Relaxed structures: Bi5Sb3

Hydrostatic pressure was applied to Bi5Sb3. The atoms and the lattice relaxed at each pressure.

Bi5Sb3 (R3m), relaxed in LDA (our DFT code):
{"group": "R3m", "cell": {"a": 8.847, "c": 11.374}, "sites": [["Bi", "3a", 0, 0, 0.2657], ["Bi", "3a", 0, 0, 0.736], ["Bi", "9b", 0.1692, 0.3383, 0.5975], ["Sb", "9b", 0.1671, 0.3343, 0.0687]]}

Bi5Sb3 (R3m), relaxed in PBE+rVV10L (VASP):
{"group": "R3m", "cell": {"a": 8.992, "c": 11.691}, "sites": [["Bi", "3a", 0, 0, 0.2666], ["Bi", "3a", 0, 0, 0.7354], ["Bi", "9b", 0.1692, 0.3383, 0.5982], ["Sb", "9b", 0.167, 0.3341, 0.0678]]}

Bi5Sb3 (R3m), relaxed in r2SCAN+rVV10 (our DFT code):
{"group": "R3m", "cell": {"a": 8.918, "c": 11.809}, "sites": [["Bi", "3a", 0, 0, 0.2682], ["Bi", "3a", 0, 0, 0.7349], ["Bi", "9b", 0.1687, 0.3374, 0.6004], ["Sb", "9b", 0, 0.5, 0.732]]}

Bi5Sb3 (R3m), at 1.5 GPa, relaxed in r2SCAN (our DFT code):
{"group": "R3m", "cell": {"a": 8.89, "c": 11.714}, "sites": [["Bi", "3a", 0, 0, 0.2675], ["Bi", "3a", 0, 0, 0.7354], ["Bi", "9b", 0.1687, 0.3374, 0.5999], ["Sb", "9b", 0.1667, 0.3334, 0.0658]]}

Bi5Sb3 (R3m), at 1.5 GPa, relaxed in LDA (our DFT code):
{"group": "R3m", "cell": {"a": 8.787, "c": 11.176}, "sites": [["Bi", "3a", 0, 0, 0.2642], ["Bi", "3a", 0, 0, 0.7371], ["Bi", "9b", 0.1691, 0.3382, 0.596], ["Sb", "9b", 0.1671, 0.3343, 0.0702]]}

Bi5Sb3 (R3m), at 1.5 GPa, relaxed in PBE+rVV10L (VASP):
{"group": "R3m", "cell": {"a": 8.924, "c": 11.44}, "sites": [["Bi", "3a", 0, 0, 0.2644], ["Bi", "3a", 0, 0, 0.7364], ["Bi", "9b", 0.1693, 0.3386, 0.5966], ["Sb", "9b", 0.1673, 0.3347, 0.0698]]}

Bi5Sb3 (R3m), at 1.5 GPa, relaxed in r2SCAN+rVV10 (our DFT code):
{"group": "R3m", "cell": {"a": 8.86, "c": 11.518}, "sites": [["Bi", "3a", 0, 0, 0.2661], ["Bi", "3a", 0, 0, 0.7362], ["Bi", "9b", 0.1687, 0.3374, 0.5986], ["Sb", "9b", 0.1669, 0.3337, 0.0673]]}

Bi5Sb3 (R3m), at 3 GPa, relaxed in r2SCAN (our DFT code):
{"group": "R3m", "cell": {"a": 8.835, "c": 11.462}, "sites": [["Bi", "3a", 0, 0, 0.2659], ["Bi", "3a", 0, 0, 0.7365], ["Bi", "9b", 0.1687, 0.3374, 0.5983], ["Sb", "9b", 0.1668, 0.3336, 0.0676]]}

Bi5Sb3 (R3m), at 3 GPa, relaxed in LDA (our DFT code):
{"group": "R3m", "cell": {"a": 8.733, "c": 11.02}, "sites": [["Bi", "3a", 0, 0, 0.2625], ["Bi", "3a", 0, 0, 0.7368], ["Bi", "9b", 0.1697, 0.3394, 0.5951], ["Sb", "9b", 0.1676, 0.3352, 0.0718]]}

Bi5Sb3 (R3m), at 3 GPa, relaxed in PBE+rVV10L (VASP):
{"group": "R3m", "cell": {"a": 8.864, "c": 11.251}, "sites": [["Bi", "3a", 0, 0, 0.2626], ["Bi", "3a", 0, 0, 0.736], ["Bi", "9b", 0.17, 0.3399, 0.5954], ["Sb", "9b", 0.1678, 0.3357, 0.0717]]}

Bi5Sb3 (R3m), at 3 GPa, relaxed in r2SCAN+rVV10 (our DFT code):
{"group": "R3m", "cell": {"a": 8.806, "c": 11.314}, "sites": [["Bi", "3a", 0, 0, 0.2645], ["Bi", "3a", 0, 0, 0.7371], ["Bi", "9b", 0.1687, 0.3375, 0.5973], ["Sb", "9b", 0.1671, 0.3342, 0.0688]]}

Bi5Sb3 (R3m), at 4.5 GPa, relaxed in r2SCAN (our DFT code):
{"group": "R3m", "cell": {"a": 8.785, "c": 11.274}, "sites": [["Bi", "3a", 0, 0, 0.2643], ["Bi", "3a", 0, 0, 0.737], ["Bi", "9b", 0.1688, 0.3376, 0.5971], ["Sb", "9b", 0.1671, 0.3341, 0.0691]]}

Bi5Sb3 (R3m), at 4.5 GPa, relaxed in LDA (our DFT code):
{"group": "R3m", "cell": {"a": 8.685, "c": 10.88}, "sites": [["Bi", "3a", 0, 0, 0.2611], ["Bi", "3a", 0, 0, 0.7345], ["Bi", "9b", 0.1713, 0.3426, 0.5942], ["Sb", "9b", 0.1683, 0.3366, 0.074]]}

Bi5Sb3 (R3m), at 4.5 GPa, relaxed in PBE+rVV10L (VASP):
{"group": "R3m", "cell": {"a": 8.813, "c": 11.076}, "sites": [["Bi", "3a", 0, 0, 0.2607], ["Bi", "3a", 0, 0, 0.7315], ["Bi", "9b", 0.1728, 0.3456, 0.5943], ["Sb", "9b", 0.1691, 0.3381, 0.0749]]}

Bi5Sb3 (R3m), at 4.5 GPa, relaxed in r2SCAN+rVV10 (our DFT code):
{"group": "R3m", "cell": {"a": 8.755, "c": 11.156}, "sites": [["Bi", "3a", 0, 0, 0.2633], ["Bi", "3a", 0, 0, 0.7375], ["Bi", "9b", 0.1689, 0.3377, 0.5963], ["Sb", "9b", 0.1672, 0.3344, 0.0702]]}
